Relaxed structures from a DFT study of interstitial W in GeO2 (P42/mnm)

They can include metastable forms and reference structures, such as a clean host or a free molecule. Learned potentials proposed many of the starting structures, and made any amorphous part.

A periodic cell (Ge32O64W, charge +5, net moment 1 μB), relaxed in DD-RSH-CAM:
97
Lattice="0 8.8233 -5.7402 8.8233 0 -5.7402 -8.8233 0 -5.7402" pbc="T T T"
O 0.81 7.934 -15.772
Ge -0.039 8.792 -14.376
O 1.308 5.763 -14.309
O -1.416 7.455 -14.303
Ge -2.199 6.4 -12.959
O 0.803 3.558 -12.9
O -0.861 5.216 -12.918
Ge 2.228 6.62 -12.911
O 0.856 8 -12.939
O 5.26 7.999 -12.91
O -3.55 8.169 -12.741
O -1.368 3.06 -11.481
O 3.032 3.065 -11.481
Ge -0.004 4.413 -11.481
Ge 4.341 4.485 -11.481
O -3.102 5.753 -11.481
O 1.319 5.797 -11.481
O 5.714 5.793 -11.481
O -1.368 7.345 -11.481
O -5.932 7.39 -11.481
O 3.027 7.507 -11.481
O 7.436 7.458 -11.481
O -3.549 8.169 -10.22
O -0.853 0.846 -10.052
Ge -2.232 2.216 -10.065
O 0.803 3.558 -10.062
O -5.321 5.274 -10.062
Ge 2.228 6.62 -10.05
Ge 6.586 6.621 -10.052
O 5.26 7.998 -10.052
Ge 2.103 2.312 -10.006
O -3.59 3.586 -10.036
O 5.199 3.641 -10.032
O -0.861 5.216 -10.044
O 3.512 5.286 -10.04
Ge -2.199 6.4 -10.003
Ge -6.719 6.531 -10.005
O 0.856 8 -10.023
O 1.309 5.763 -8.652
O -1.416 7.455 -8.658
O -3.059 1.399 -8.593
O 1.262 1.392 -8.572
O 5.764 1.399 -8.628
O -5.823 3.111 -8.611
O -1.344 3.071 -8.63
O 3 3.111 -8.611
O 7.48 3.071 -8.592
Ge -4.486 4.445 -8.636
Ge -0.008 4.413 -8.585
Ge 4.337 4.445 -8.585
O -3.142 5.796 -8.609
O 5.681 5.795 -8.612
O -5.757 7.463 -8.64
O 3.067 7.464 -8.581
Ge -0.039 8.792 -8.586
Ge 4.42 0.032 -8.526
O -5.341 0.931 -7.379
O 3.537 0.884 -7.161
Ge 6.591 2.216 -7.157
Ge -6.72 2.312 -7.215
Ge 2.205 2.265 -7.191
Ge -2.278 2.452 -7.235
O -3.624 3.641 -7.189
O 0.817 3.578 -7.167
O 5.233 3.586 -7.185
O -5.311 5.285 -7.182
O -0.905 5.268 -7.194
O 3.503 5.274 -7.16
Ge 2.104 6.531 -7.216
Ge -2.238 6.622 -7.169
O 0.81 7.934 -7.189
O -1.027 0.745 -6.997
Ge -2.288 0.026 -5.741
Ge 4.385 0.041 -5.741
Ge 0.329 0.059 -5.74
W -5.03 0.166 -5.74
O -7.229 1.192 -5.741
O 1.375 1.443 -5.741
O 5.747 1.367 -5.741
O -3.193 1.555 -5.74
O -1.405 3.114 -5.741
O 3.033 3.08 -5.741
Ge -0.037 4.442 -5.741
Ge 4.36 4.384 -5.741
O 1.275 5.741 -5.741
Ge -0.055 8.748 -5.74
O -1.027 0.745 -4.485
O 3.537 0.884 -4.321
Ge 2.205 2.265 -4.29
O 0.817 3.578 -4.314
O -0.905 5.268 -4.288
Ge -2.279 2.452 -4.246
O -5.341 0.931 -4.102
Ge 4.42 0.032 -2.956
O 1.262 1.392 -2.909
Ge -0.008 4.413 -2.896
O -0.853 0.846 -1.43

A periodic cell (Ge32O64W, charge +4), relaxed in DD-RSH-CAM:
97
Lattice="0 8.8233 -5.7402 8.8233 0 -5.7402 -8.8233 0 -5.7402" pbc="T T T"
O 1.076 7.949 -15.68
O -1.312 7.457 -14.355
O 1.347 5.734 -14.31
O 0.856 3.635 -12.923
O -0.868 5.26 -12.91
Ge -2.164 6.613 -12.898
Ge 2.225 6.612 -12.893
O -3.55 8.006 -12.913
O 0.881 7.997 -12.907
O 5.292 7.964 -12.909
O 1.286 1.71 -11.477
O -1.328 3.014 -11.474
O 3.124 3.123 -11.475
Ge -4.361 4.368 -11.475
Ge -0.027 4.45 -11.475
Ge 4.45 4.456 -11.474
O -3.061 5.787 -11.474
O 1.349 5.787 -11.474
O 5.758 5.76 -11.474
O -5.754 7.341 -11.476
O 7.4 7.399 -11.474
O -1.345 7.483 -11.474
O 3.079 7.452 -11.474
W -7.108 8.765 -11.469
Ge 4.403 8.789 -11.474
Ge 2.225 6.612 -10.056
Ge -2.267 2.264 -10.001
Ge 2.242 2.464 -9.978
O -3.533 3.564 -10.042
O 0.855 3.635 -10.025
O 5.3 3.585 -10.044
O -5.209 5.187 -10.04
O 3.569 5.248 -10.03
O -0.868 5.259 -10.038
Ge -6.538 6.361 -9.954
Ge -2.163 6.612 -10.05
Ge 6.587 6.564 -10.008
O -3.552 8.006 -10.035
O 0.881 7.996 -10.04
O 5.292 7.965 -10.039
O -0.964 0.867 -9.895
O 5.682 1.39 -8.652
O -3.141 1.391 -8.556
O 1.353 1.409 -8.636
O -5.693 3.062 -8.642
O -1.358 3.067 -8.6
O 3.13 3.062 -8.567
O 7.465 3.067 -8.608
Ge -4.348 4.414 -8.578
Ge -0.032 4.417 -8.588
Ge 4.475 4.415 -8.63
Ge 8.791 4.417 -8.619
O 1.348 5.734 -8.639
O -3.054 5.777 -8.633
O 5.769 5.777 -8.576
O -5.7 7.381 -8.602
O 3.123 7.383 -8.607
O -1.312 7.457 -8.593
Ge -4.414 8.774 -8.579
Ge 4.409 8.775 -8.629
Ge -0.004 0.03 -8.523
Ge 2.285 6.365 -7.254
O 1.076 7.95 -7.264
O 3.556 0.821 -7.179
Ge -2.19 2.239 -7.174
Ge 2.205 2.192 -7.154
Ge 6.557 2.264 -7.207
Ge -6.581 2.462 -7.231
O -3.523 3.585 -7.164
O 0.867 3.571 -7.176
O 5.291 3.564 -7.166
O -5.254 5.248 -7.178
O 3.614 5.188 -7.169
O -0.853 5.267 -7.161
Ge -2.236 6.564 -7.2
O -0.863 0.862 -7.146
O -5.477 0.745 -7.024
Ge 0.016 0.008 -5.733
Ge -4.205 0.06 -5.735
Ge 8.114 0.153 -5.734
O 5.856 1.286 -5.734
O -3.062 1.421 -5.734
O 1.353 1.357 -5.734
O 3.09 3.029 -5.734
O -1.34 3.055 -5.734
Ge -0.004 4.379 -5.734
O 1.373 5.735 -5.734
O -5.481 0.745 -4.446
O 3.556 0.821 -4.29
O -0.862 0.861 -4.321
Ge -2.19 2.238 -4.293
Ge 2.206 2.192 -4.315
O 0.867 3.571 -4.292
O -0.853 5.267 -4.307
Ge -0.002 0.029 -2.943
O 1.354 1.409 -2.832
O -0.964 0.866 -1.572

A periodic cell (Ge32O64W, charge +3, net moment 1 μB), relaxed in DD-RSH-CAM:
97
Lattice="0 8.8233 -5.7402 8.8233 0 -5.7402 -8.8233 0 -5.7402" pbc="T T T"
O 1.058 7.901 -15.65
O -1.32 7.454 -14.351
O 1.357 5.718 -14.3
Ge 4.396 8.781 -14.328
O 0.845 3.649 -12.924
O -0.877 5.266 -12.907
Ge -2.174 6.615 -12.899
Ge 2.231 6.612 -12.892
O -3.544 8.001 -12.914
O 0.883 7.988 -12.901
O 5.287 7.976 -12.912
O 1.353 1.763 -11.474
O -1.336 3.017 -11.474
O 3.153 3.155 -11.474
Ge -4.379 4.372 -11.474
Ge -0.034 4.452 -11.474
Ge 4.463 4.458 -11.474
O -3.069 5.784 -11.474
O 1.355 5.784 -11.474
O 5.762 5.766 -11.474
O -5.741 7.289 -11.474
O 7.388 7.418 -11.474
O -1.35 7.482 -11.474
O 3.083 7.457 -11.474
W -7.072 8.755 -11.474
Ge 4.404 8.803 -11.474
Ge 2.231 6.612 -10.056
Ge -2.272 2.254 -10.007
Ge 2.229 2.468 -9.999
O -3.539 3.566 -10.042
O 0.844 3.649 -10.024
O 5.312 3.588 -10.04
O -5.225 5.185 -10.033
O -0.877 5.266 -10.041
O 3.582 5.258 -10.031
Ge -6.558 6.383 -9.957
Ge -2.174 6.615 -10.049
Ge 6.586 6.58 -10.01
O -3.544 8.001 -10.035
O 0.883 7.988 -10.047
O 5.287 7.976 -10.036
O -0.983 0.858 -9.903
O 5.679 1.392 -8.654
O -3.144 1.393 -8.554
O 1.354 1.405 -8.647
O -5.703 3.064 -8.629
O -1.36 3.067 -8.607
O 3.12 3.064 -8.58
O 7.464 3.067 -8.601
Ge -4.354 4.416 -8.58
Ge -0.035 4.423 -8.591
Ge 4.469 4.416 -8.629
Ge 8.789 4.423 -8.617
O 1.358 5.718 -8.649
O -3.058 5.779 -8.628
O 5.765 5.779 -8.58
O -5.692 7.383 -8.592
O 3.132 7.383 -8.616
O -1.321 7.454 -8.597
Ge 4.396 8.782 -8.62
Ge 0.019 0.005 -8.549
Ge 2.266 6.383 -7.251
O 1.057 7.9 -7.298
O 3.546 0.827 -7.182
O -0.853 0.854 -7.159
Ge -2.18 2.234 -7.179
Ge 2.197 2.191 -7.162
Ge 6.552 2.254 -7.201
Ge -6.594 2.468 -7.209
O -3.511 3.588 -7.168
O 0.857 3.562 -7.182
O 5.285 3.566 -7.166
O 3.598 5.185 -7.176
O -5.241 5.257 -7.177
O -0.857 5.268 -7.163
Ge -2.237 6.58 -7.198
O -5.443 0.746 -7.033
Ge 0.014 0.007 -5.734
Ge -4.197 0.057 -5.734
Ge 8.191 0.148 -5.734
O 5.807 1.317 -5.734
O -3.045 1.415 -5.734
O 1.349 1.357 -5.734
O 3.079 3.03 -5.734
O -1.334 3.053 -5.734
Ge 0 4.385 -5.734
O 1.36 5.709 -5.734
O -5.444 0.746 -4.436
O 3.545 0.827 -4.286
O -0.852 0.854 -4.309
Ge -2.18 2.234 -4.289
Ge 2.197 2.191 -4.306
O 0.857 3.562 -4.286
O -0.857 5.268 -4.305
Ge 0.019 0.005 -2.919
O 1.354 1.405 -2.821
O -0.983 0.858 -1.565

A periodic cell (Ge32O64W, charge +2, net moment 2 μB), relaxed in DD-RSH-CAM:
97
Lattice="0 8.8233 -5.7402 8.8233 0 -5.7402 -8.8233 0 -5.7402" pbc="T T T"
O 1.003 7.859 -15.611
O 1.357 5.703 -14.29
O -1.34 7.452 -14.345
Ge 0.035 8.807 -14.311
Ge 4.375 8.792 -14.335
O 0.827 3.667 -12.929
O -0.895 5.273 -12.905
Ge -2.192 6.618 -12.901
Ge 2.223 6.612 -12.892
O -3.545 7.998 -12.915
O 0.875 7.982 -12.89
O 5.27 7.985 -12.915
O 1.309 1.831 -11.474
O -1.355 3.026 -11.474
O 3.161 3.16 -11.474
Ge -0.051 4.452 -11.474
O -3.085 5.787 -11.474
O 1.347 5.78 -11.474
O 5.755 5.772 -11.474
O -5.734 7.262 -11.474
O 7.375 7.431 -11.474
O -1.365 7.484 -11.474
O 3.078 7.459 -11.474
W -7.009 8.792 -11.474
Ge 4.395 8.813 -11.474
Ge 2.224 6.612 -10.056
O 0.875 7.982 -10.058
Ge -2.277 2.241 -10.013
Ge 2.202 2.473 -10.01
O -3.553 3.568 -10.042
O 5.31 3.59 -10.035
O 0.826 3.666 -10.019
O -5.254 5.191 -10.028
O -0.895 5.273 -10.043
O 3.579 5.261 -10.034
Ge -6.602 6.412 -9.964
Ge -2.192 6.619 -10.047
Ge 6.578 6.597 -10.011
O -3.545 7.998 -10.033
O 5.27 7.985 -10.033
O -0.997 0.847 -9.916
O 5.672 1.394 -8.652
O 1.358 5.703 -8.659
O -3.151 1.394 -8.556
O 1.348 1.409 -8.647
O -5.72 3.068 -8.62
O -1.368 3.068 -8.612
O 3.103 3.068 -8.588
O 7.455 3.068 -8.596
Ge -4.37 4.419 -8.585
Ge -0.048 4.432 -8.592
Ge 4.453 4.42 -8.623
Ge 8.776 4.432 -8.616
O -3.072 5.782 -8.624
O 5.751 5.782 -8.584
O -5.702 7.387 -8.589
O 3.121 7.387 -8.62
O -1.34 7.452 -8.603
Ge 0.035 8.807 -8.637
Ge 4.374 8.792 -8.613
O 1.003 7.859 -7.337
O -0.852 0.85 -7.17
O 3.53 0.835 -7.18
Ge -2.18 2.229 -7.184
Ge 2.183 2.196 -7.166
Ge 6.546 2.241 -7.195
Ge -6.621 2.473 -7.198
O -3.513 3.59 -7.173
O 0.84 3.562 -7.183
O 5.271 3.568 -7.165
O 3.57 5.191 -7.18
O -5.244 5.261 -7.174
O -0.872 5.269 -7.165
Ge 2.222 6.412 -7.245
Ge -2.245 6.597 -7.197
O -5.412 0.753 -7.054
Ge 0.002 0.007 -5.734
Ge -4.195 0.052 -5.734
Ge 8.278 0.123 -5.734
O 5.767 1.338 -5.734
O -3.037 1.409 -5.734
O 1.337 1.361 -5.734
O 3.06 3.036 -5.734
O -1.339 3.052 -5.734
Ge -0.011 4.389 -5.734
Ge 4.419 4.385 -5.734
Ge -4.359 4.456 -5.734
O 1.337 5.699 -5.734
O -5.411 0.753 -4.415
O -0.852 0.85 -4.298
O 3.53 0.835 -4.288
Ge -2.18 2.229 -4.284
Ge 2.183 2.196 -4.302
O 0.84 3.562 -4.285
O -0.872 5.269 -4.303
O 1.348 1.409 -2.821
O -0.997 0.847 -1.552
